Relaxed structures: Mg3Cd2O5

Films of Mg3Cd2O5 with (010) faces were cut to different thicknesses. Each has the bulk's composition, and bare surfaces. Indices refer to the conventional cell of the ordered crystal (Immm). The in-plane lattice was held at the bulk's, and all atoms relaxed.

The (010) surface of Mg3Cd2O5 (Immm), 4.4 Å film, relaxed in PBEsol:
20
Lattice="3.088 0 0 0 15.8617 0 0 0 15.2185" pbc="T T F"
Cd 1.544 4.724 6.418
Cd 1.544 11.138 6.418
O 0 2.983 6.456
O 0 6.468 6.468
Mg 1.544 7.931 6.532
O 0 9.393 6.468
O 0 12.878 6.456
O 0 0 6.618
Mg 1.544 1.516 6.655
Mg 1.544 14.346 6.655
Mg 0 6.415 8.563
O 1.544 7.931 8.601
Mg 0 9.447 8.563
Mg 0 0 8.687
O 1.544 1.463 8.75
Cd 0 3.207 8.8
O 1.544 4.947 8.763
O 1.544 10.914 8.763
Cd 0 12.655 8.8
O 1.544 14.399 8.75

The (010) surface of Mg3Cd2O5 (Immm), 6.7 Å film, relaxed in PBEsol:
30
Lattice="3.088 0 0 0 15.8617 0 0 0 17.437" pbc="T T F"
O 0 2.99 6.423
Cd 1.544 4.76 6.4
Cd 1.544 11.101 6.4
O 0 12.872 6.423
O 0 0 6.596
Mg 1.544 1.499 6.628
O 0 6.482 6.558
Mg 1.544 7.931 6.645
O 0 9.38 6.558
Mg 1.544 14.363 6.628
Mg 0 0 8.719
O 1.544 1.44 8.719
Cd 0 3.202 8.719
O 1.544 4.95 8.719
Mg 0 6.386 8.719
O 1.544 7.931 8.719
Mg 0 9.475 8.719
O 1.544 10.912 8.719
Cd 0 12.66 8.719
O 1.544 14.422 8.719
O 0 0 10.841
Mg 1.544 1.499 10.809
Mg 1.544 7.931 10.792
Mg 1.544 14.363 10.809
O 0 6.482 10.879
O 0 9.38 10.879
O 0 2.99 11.014
Cd 1.544 4.76 11.037
Cd 1.544 11.101 11.037
O 0 12.872 11.014

The (010) surface of Mg3Cd2O5 (Immm), 8.9 Å film, relaxed in PBEsol:
40
Lattice="3.088 0 0 0 15.8617 0 0 0 19.6555" pbc="T T F"
O 0 2.982 6.422
Cd 1.544 4.763 6.397
Cd 1.544 11.099 6.397
O 0 12.879 6.422
O 0 0 6.625
O 0 6.483 6.556
Mg 1.544 7.931 6.645
O 0 9.379 6.556
Mg 1.544 1.482 6.655
Mg 1.544 14.38 6.655
Cd 0 3.178 8.691
O 1.544 4.959 8.707
Mg 0 6.408 8.724
O 1.544 7.931 8.727
Mg 0 9.454 8.724
O 1.544 10.903 8.707
Cd 0 12.683 8.691
Mg 0 0 8.781
O 1.544 1.429 8.761
O 1.544 14.433 8.761
O 0 0 10.928
Mg 1.544 1.523 10.931
O 0 2.972 10.948
O 0 6.502 10.894
Mg 1.544 7.931 10.874
O 0 9.36 10.894
O 0 12.89 10.948
Mg 1.544 14.339 10.931
Cd 1.544 4.753 10.964
Cd 1.544 11.109 10.964
Mg 0 0 13.011
Mg 0 6.449 13
O 1.544 7.931 13.03
Mg 0 9.413 13
O 1.544 1.448 13.099
O 1.544 14.413 13.099
O 1.544 4.948 13.234
O 1.544 10.913 13.234
Cd 0 3.168 13.258
Cd 0 12.694 13.258
